Relaxed structures: Ta5WC6

Films of Ta5WC6 were cut with (100) or (110) faces. Each has the bulk's composition, and bare surfaces. Indices refer to the conventional cell of the ordered crystal (C2/m). On the cubic axes of the simpler crystal in which Ta and W aren't told apart, (100) is of the type {110} and (110) is of the type {210}. The in-plane lattice was held at the bulk's, and all atoms relaxed.

The (100) surface of Ta5WC6 (C2/m), 14.1 Å film, relaxed in r2SCAN:
36
Lattice="3.147 0 0 0 8.8706 0 0 0 25.5286" pbc="T T F"
C 1.573 2.229 6.403
C 1.573 6.667 6.47
Ta 1.573 0.105 6.66
Ta 1.573 4.35 6.657
Ta 0 6.66 7.841
C 0 0.021 8.026
W 0 2.234 8.01
C 0 4.439 8.022
Ta 1.573 0.004 9.577
C 1.573 2.229 9.615
Ta 1.573 4.458 9.601
C 1.573 6.671 9.643
C 0 0.014 11.178
Ta 0 2.203 11.212
C 0 4.449 11.172
Ta 0 6.697 11.25
C 1.573 2.232 12.748
W 1.573 0.013 12.764
Ta 1.573 4.449 12.764
C 1.573 6.665 12.781
Ta 0 2.2 14.278
Ta 0 6.694 14.317
C 0 0.013 14.35
C 0 4.448 14.356
C 1.573 2.226 15.885
Ta 1.573 4.439 15.927
C 1.573 6.668 15.913
Ta 1.573 0.023 15.951
C 0 0.006 17.503
C 0 4.458 17.506
W 0 6.663 17.518
Ta 0 2.237 17.687
Ta 1.573 4.547 18.872
Ta 1.573 8.792 18.869
C 1.573 2.23 19.058
C 1.573 6.668 19.126

The (100) surface of Ta5WC6 (C2/m), 14.1 Å film, relaxed in PBEsol:
36
Lattice="3.1307 0 0 0 8.8292 0 0 0 25.5286" pbc="T T F"
C 1.565 2.217 6.439
C 1.565 6.633 6.488
Ta 1.565 0.074 6.689
Ta 1.565 4.357 6.682
Ta 0 6.629 7.912
W 0 2.221 8.026
C 0 4.412 8.049
C 0 0.024 8.057
Ta 1.565 0.002 9.606
C 1.565 2.217 9.621
Ta 1.565 4.434 9.618
C 1.565 6.636 9.65
C 0 0.012 11.194
Ta 0 2.201 11.214
C 0 4.426 11.181
Ta 0 6.655 11.253
C 1.565 2.216 12.748
W 1.565 0.013 12.764
Ta 1.565 4.428 12.764
C 1.565 6.639 12.781
C 0 0.014 14.334
Ta 0 2.2 14.275
C 0 4.429 14.348
Ta 0 6.655 14.315
Ta 1.565 0.024 15.923
C 1.565 2.219 15.879
Ta 1.565 4.421 15.911
C 1.565 6.638 15.908
C 0 0.003 17.472
C 0 4.443 17.48
W 0 6.635 17.503
Ta 0 2.226 17.617
Ta 1.565 4.499 18.846
Ta 1.565 8.781 18.84
C 1.565 2.222 19.041
C 1.565 6.638 19.09

The (110) surface of Ta5WC6 (C2/m), 8.9 Å film, relaxed in r2SCAN:
36
Lattice="5.4465 -0.0067 0 -1.8293 8.1063 0 0 0 20.9201" pbc="T T F"
C 0.517 4.63 6.436
C 4.129 0.587 6.451
Ta -0.382 2.62 6.697
Ta 1.424 6.632 6.683
C 1.302 1.865 7.475
C 3.112 5.882 7.452
W 2.122 3.915 7.644
Ta -1.481 7.95 7.589
Ta 3.075 1.082 8.354
Ta -0.601 5.103 8.364
C 0.451 7.084 8.445
C 4.079 3.039 8.457
C 4.981 0.205 9.426
C 1.341 4.258 9.433
Ta 0.48 2.221 9.605
Ta 2.284 6.262 9.568
C 2.273 1.419 10.456
W 3.172 3.442 10.46
C 4.072 5.465 10.464
Ta -0.466 7.498 10.46
Ta 0.419 4.67 11.315
Ta 4.06 0.622 11.352
C -0.443 2.633 11.487
C 1.364 6.679 11.494
C 2.266 3.845 12.463
C -1.382 7.913 12.475
Ta 1.499 1.788 12.556
Ta 3.27 5.802 12.566
W 4.223 2.969 13.276
Ta 0.55 7.047 13.332
C -0.404 5.026 13.445
C 3.233 1.002 13.468
Ta 4.921 0.252 14.237
Ta 1.28 4.271 14.223
C 0.381 2.261 14.484
C 2.216 6.297 14.469

The (110) surface of Ta5WC6 (C2/m), 8.9 Å film, relaxed in PBEsol:
36
Lattice="5.4188 -0.0056 0 -1.8184 8.0673 0 0 0 20.9201" pbc="T T F"
C 4.105 0.584 6.46
C 0.519 4.606 6.451
Ta -0.39 2.606 6.71
Ta 1.418 6.606 6.695
C 1.301 1.855 7.484
C 3.105 5.849 7.462
W 2.124 3.888 7.648
Ta -1.459 7.908 7.597
Ta 3.069 1.066 8.38
Ta -0.577 5.076 8.387
C 4.057 3.026 8.477
C 0.453 7.049 8.462
C 4.953 0.205 9.433
C 1.339 4.237 9.439
Ta 0.469 2.213 9.589
Ta 2.271 6.236 9.561
C 2.261 1.417 10.457
W 3.157 3.426 10.46
C 4.053 5.435 10.463
Ta -0.462 7.463 10.46
Ta 0.426 4.645 11.331
Ta 4.043 0.617 11.36
C -0.444 2.621 11.481
C 1.36 6.648 11.488
C 2.257 3.826 12.443
Ta 1.472 1.782 12.533
Ta 3.245 5.786 12.54
C -1.376 7.876 12.458
W 4.19 2.964 13.272
Ta 0.536 7.018 13.323
C -0.406 5.003 13.436
C 3.209 1.003 13.458
Ta 4.896 0.246 14.225
Ta 1.285 4.252 14.21
C 0.376 2.252 14.469
C 2.209 6.268 14.46
